Relaxed structures: SrHf3N4

In SrHf3N4, one N atom in 24 (6-fold site) was replaced by O, P or As. All runs used one cell of 48 atoms, in which the atoms and the lattice relaxed.

SrHf3N4 (P63/mmc), relaxed in r2SCAN:
{"group": "P6_3/mmc", "cell": {"a": 3.255, "c": 22.305}, "sites": [["Hf", "2a", 0, 0, 0], ["Hf", "4f", "1/3", "2/3", 0.118], ["N", "4e", 0, 0, 0.1689], ["N", "4f", "1/3", "2/3", 0.5581], ["Sr", "2d", "1/3", "2/3", 0.75]]}

SrHf3N4 (P63/mmc), relaxed in PBEsol:
{"group": "P6_3/mmc", "cell": {"a": 3.236, "c": 22.156}, "sites": [["Hf", "2a", 0, 0, 0], ["Hf", "4f", "1/3", "2/3", 0.1181], ["N", "4e", 0, 0, 0.1694], ["N", "4f", "1/3", "2/3", 0.5581], ["Sr", "2d", "1/3", "2/3", 0.75]]}

O substituting for N (6-fold site) in SrHf3N4 (P63/mmc), 1 in 24, relaxed in r2SCAN:
{"group": "P31m", "cell": {"a": 5.646, "c": 22.294}, "sites": [["Hf", "1a", 0, 0, 0.6187], ["Hf", "1a", 0, 0, 0.8853], ["Hf", "2b", "1/3", "2/3", 0.6176], ["Hf", "2b", "1/3", "2/3", 0.8807], ["Hf", "3c", 0, 0.3307, 0.3821], ["Hf", "3c", 0, 0.3514, 0.1183], ["Hf", "3c", 0, 0.6454, 0.9992], ["Hf", "3c", 0, 0.6704, 0.5], ["N", "1a", 0, 0, 0.4413], ["N", "2b", "1/3", "2/3", 0.0597], ["N", "2b", "1/3", "2/3", 0.4423], ["N", "3c", 0, 0.3326, 0.5582], ["N", "3c", 0, 0.3327, 0.942], ["N", "3c", 0, 0.6641, 0.8312], ["N", "3c", 0, 0.6666, 0.3312], ["N", "3c", 0, 0.6671, 0.6689], ["N", "3c", 0, 0.6679, 0.1684], ["O", "1a", 0, 0, 0.0549], ["Sr", "1a", 0, 0, 0.2481], ["Sr", "2b", "1/3", "2/3", 0.2514], ["Sr", "3c", 0, 0.3323, 0.7499]]}

O substituting for N (6-fold site) in SrHf3N4 (P63/mmc), 1 in 24, relaxed in PBEsol:
{"group": "P31m", "cell": {"a": 5.612, "c": 22.147}, "sites": [["Hf", "1a", 0, 0, 0.6184], ["Hf", "1a", 0, 0, 0.8849], ["Hf", "2b", "1/3", "2/3", 0.6179], ["Hf", "2b", "1/3", "2/3", 0.8807], ["Hf", "3c", 0, 0.3318, 0.382], ["Hf", "3c", 0, 0.3502, 0.1185], ["Hf", "3c", 0, 0.6472, 0.9992], ["Hf", "3c", 0, 0.6683, 0.5001], ["N", "1a", 0, 0, 0.4417], ["N", "2b", "1/3", "2/3", 0.0594], ["N", "2b", "1/3", "2/3", 0.4421], ["N", "3c", 0, 0.3327, 0.9421], ["N", "3c", 0, 0.333, 0.5581], ["N", "3c", 0, 0.6645, 0.8307], ["N", "3c", 0, 0.6666, 0.3307], ["N", "3c", 0, 0.6667, 0.6694], ["N", "3c", 0, 0.6682, 0.1689], ["O", "1a", 0, 0, 0.0551], ["Sr", "1a", 0, 0, 0.2484], ["Sr", "2b", "1/3", "2/3", 0.2512], ["Sr", "3c", 0, 0.3323, 0.75]]}

P substituting for N (6-fold site) in SrHf3N4 (P63/mmc), 1 in 24, relaxed in r2SCAN:
{"group": "P31m", "cell": {"a": 5.682, "c": 22.465}, "sites": [["Hf", "1a", 0, 0, 0.6175], ["Hf", "1a", 0, 0, 0.8817], ["Hf", "2b", "1/3", "2/3", 0.617], ["Hf", "2b", "1/3", "2/3", 0.8776], ["Hf", "3c", 0, 0.3317, 0.3841], ["Hf", "3c", 0, 0.3518, 0.1224], ["Hf", "3c", 0, 0.6367, 0.9956], ["Hf", "3c", 0, 0.6687, 0.5008], ["N", "1a", 0, 0, 0.4429], ["N", "2b", "1/3", "2/3", 0.06], ["N", "2b", "1/3", "2/3", 0.4434], ["N", "3c", 0, 0.3293, 0.9369], ["N", "3c", 0, 0.333, 0.5582], ["N", "3c", 0, 0.6639, 0.8281], ["N", "3c", 0, 0.6665, 0.334], ["N", "3c", 0, 0.6667, 0.6675], ["N", "3c", 0, 0.6682, 0.1731], ["P", "1a", 0, 0, 0.0562], ["Sr", "1a", 0, 0, 0.2517], ["Sr", "2b", "1/3", "2/3", 0.254], ["Sr", "3c", 0, 0.332, 0.748]]}

P substituting for N (6-fold site) in SrHf3N4 (P63/mmc), 1 in 24, relaxed in PBEsol:
{"group": "P31m", "cell": {"a": 5.647, "c": 22.307}, "sites": [["Hf", "1a", 0, 0, 0.6175], ["Hf", "1a", 0, 0, 0.8812], ["Hf", "2b", "1/3", "2/3", 0.6172], ["Hf", "2b", "1/3", "2/3", 0.8776], ["Hf", "3c", 0, 0.3323, 0.3839], ["Hf", "3c", 0, 0.3523, 0.1225], ["Hf", "3c", 0, 0.6389, 0.9956], ["Hf", "3c", 0, 0.6677, 0.5007], ["N", "1a", 0, 0, 0.4431], ["N", "2b", "1/3", "2/3", 0.0593], ["N", "2b", "1/3", "2/3", 0.4434], ["N", "3c", 0, 0.3293, 0.9373], ["N", "3c", 0, 0.3332, 0.5581], ["N", "3c", 0, 0.6644, 0.8277], ["N", "3c", 0, 0.6665, 0.3334], ["N", "3c", 0, 0.6666, 0.668], ["N", "3c", 0, 0.6694, 0.1735], ["P", "1a", 0, 0, 0.0568], ["Sr", "1a", 0, 0, 0.2519], ["Sr", "2b", "1/3", "2/3", 0.254], ["Sr", "3c", 0, 0.3322, 0.748]]}

As substituting for N (6-fold site) in SrHf3N4 (P63/mmc), 1 in 24, relaxed in r2SCAN:
{"group": "P31m", "cell": {"a": 5.692, "c": 22.522}, "sites": [["As", "1a", 0, 0, 0.0552], ["Hf", "1a", 0, 0, 0.6173], ["Hf", "1a", 0, 0, 0.8816], ["Hf", "2b", "1/3", "2/3", 0.6168], ["Hf", "2b", "1/3", "2/3", 0.8763], ["Hf", "3c", 0, 0.3315, 0.3846], ["Hf", "3c", 0, 0.3571, 0.1237], ["Hf", "3c", 0, 0.6258, 0.9944], ["Hf", "3c", 0, 0.6689, 0.501], ["N", "1a", 0, 0, 0.4433], ["N", "2b", "1/3", "2/3", 0.0615], ["N", "2b", "1/3", "2/3", 0.4439], ["N", "3c", 0, 0.327, 0.9351], ["N", "3c", 0, 0.333, 0.5581], ["N", "3c", 0, 0.6626, 0.827], ["N", "3c", 0, 0.6665, 0.3348], ["N", "3c", 0, 0.6667, 0.6671], ["N", "3c", 0, 0.6691, 0.1742], ["Sr", "1a", 0, 0, 0.2524], ["Sr", "2b", "1/3", "2/3", 0.2553], ["Sr", "3c", 0, 0.3315, 0.7474]]}

As substituting for N (6-fold site) in SrHf3N4 (P63/mmc), 1 in 24, relaxed in PBEsol:
{"group": "P31m", "cell": {"a": 5.658, "c": 22.355}, "sites": [["As", "1a", 0, 0, 0.056], ["Hf", "1a", 0, 0, 0.6173], ["Hf", "1a", 0, 0, 0.8811], ["Hf", "2b", "1/3", "2/3", 0.6171], ["Hf", "2b", "1/3", "2/3", 0.8765], ["Hf", "3c", 0, 0.3321, 0.3845], ["Hf", "3c", 0, 0.3575, 0.1238], ["Hf", "3c", 0, 0.6293, 0.9944], ["Hf", "3c", 0, 0.6678, 0.5009], ["N", "1a", 0, 0, 0.4435], ["N", "2b", "1/3", "2/3", 0.0602], ["N", "2b", "1/3", "2/3", 0.4438], ["N", "3c", 0, 0.3272, 0.9358], ["N", "3c", 0, 0.3332, 0.5581], ["N", "3c", 0, 0.6633, 0.8268], ["N", "3c", 0, 0.6664, 0.3342], ["N", "3c", 0, 0.6665, 0.6676], ["N", "3c", 0, 0.6705, 0.1745], ["Sr", "1a", 0, 0, 0.2525], ["Sr", "2b", "1/3", "2/3", 0.2551], ["Sr", "3c", 0, 0.3317, 0.7476]]}
